Relaxed structures: SnGe8C7

In SnGe8C7, every Sn atom was replaced by Si or Pb. Each began in the structure of SnGe8C7, and the atoms and the lattice relaxed within its symmetry.

SnGe8C7 (P3m1), unstable to distortion according to a learned potential, relaxed in rev-vdW-DF2 (VASP):
{"group": "P3m1", "cell": {"a": 3.145, "c": 27.376}, "sites": [["C", "1a", 0, 0, 0.0073], ["C", "1a", 0, 0, 0.0625], ["C", "1a", 0, 0, 0.2587], ["C", "1b", "1/3", "2/3", 0.1611], ["C", "1b", "1/3", "2/3", 0.6818], ["C", "1c", "2/3", "1/3", 0.3552], ["C", "1c", "2/3", "1/3", 0.9872], ["Ge", "1a", 0, 0, 0.1867], ["Ge", "1a", 0, 0, 0.4965], ["Ge", "1a", 0, 0, 0.708], ["Ge", "1a", 0, 0, 0.8027], ["Ge", "1b", "1/3", "2/3", 0.089], ["Ge", "1b", "1/3", "2/3", 0.6095], ["Ge", "1c", "2/3", "1/3", 0.2847], ["Ge", "1c", "2/3", "1/3", 0.9132], ["Sn", "1a", 0, 0, 0.3959]]}

SiGe8C7 (P3m1), unstable to distortion according to a learned potential, relaxed in r2SCAN+rVV10 (VASP):
{"group": "P3m1", "cell": {"a": 3.069, "c": 26.845}, "sites": [["C", "1a", 0, 0, 0.0086], ["C", "1a", 0, 0, 0.0649], ["C", "1a", 0, 0, 0.2646], ["C", "1b", "1/3", "2/3", 0.1652], ["C", "1b", "1/3", "2/3", 0.6768], ["C", "1c", "2/3", "1/3", 0.3653], ["C", "1c", "2/3", "1/3", 0.9883], ["Ge", "1a", 0, 0, 0.192], ["Ge", "1a", 0, 0, 0.4815], ["Ge", "1a", 0, 0, 0.7039], ["Ge", "1a", 0, 0, 0.7991], ["Ge", "1b", "1/3", "2/3", 0.0925], ["Ge", "1b", "1/3", "2/3", 0.6036], ["Ge", "1c", "2/3", "1/3", 0.2916], ["Ge", "1c", "2/3", "1/3", 0.9132], ["Si", "1a", 0, 0, 0.389]]}

SiGe8C7 (P3m1), unstable to distortion according to a learned potential, relaxed in rev-vdW-DF2 (VASP):
{"group": "P3m1", "cell": {"a": 3.087, "c": 26.951}, "sites": [["C", "1a", 0, 0, 0.0082], ["C", "1a", 0, 0, 0.0643], ["C", "1a", 0, 0, 0.2645], ["C", "1b", "1/3", "2/3", 0.1649], ["C", "1b", "1/3", "2/3", 0.677], ["C", "1c", "2/3", "1/3", 0.3654], ["C", "1c", "2/3", "1/3", 0.9881], ["Ge", "1a", 0, 0, 0.1919], ["Ge", "1a", 0, 0, 0.482], ["Ge", "1a", 0, 0, 0.7041], ["Ge", "1a", 0, 0, 0.8003], ["Ge", "1b", "1/3", "2/3", 0.0921], ["Ge", "1b", "1/3", "2/3", 0.6035], ["Ge", "1c", "2/3", "1/3", 0.2916], ["Ge", "1c", "2/3", "1/3", 0.9126], ["Si", "1a", 0, 0, 0.3893]]}

PbGe8C7 (P3m1), unstable to distortion according to a learned potential, relaxed in rev-vdW-DF2 (VASP) (doubtful: the cells may differ in a second way, such as a distortion that only some of them made, so their differences needn't come from the stated change):
{"group": "P3m1", "cell": {"a": 3.15, "c": 27.349}, "sites": [["C", "1a", 0, 0, 0.0049], ["C", "1a", 0, 0, 0.0601], ["C", "1a", 0, 0, 0.2565], ["C", "1b", "1/3", "2/3", 0.1588], ["C", "1b", "1/3", "2/3", 0.6785], ["C", "1c", "2/3", "1/3", 0.3531], ["C", "1c", "2/3", "1/3", 0.9848], ["Ge", "1a", 0, 0, 0.1845], ["Ge", "1a", 0, 0, 0.5225], ["Ge", "1a", 0, 0, 0.7054], ["Ge", "1a", 0, 0, 0.8], ["Ge", "1b", "1/3", "2/3", 0.0866], ["Ge", "1b", "1/3", "2/3", 0.6061], ["Ge", "1c", "2/3", "1/3", 0.2827], ["Ge", "1c", "2/3", "1/3", 0.9108], ["Pb", "1a", 0, 0, 0.4046]]}
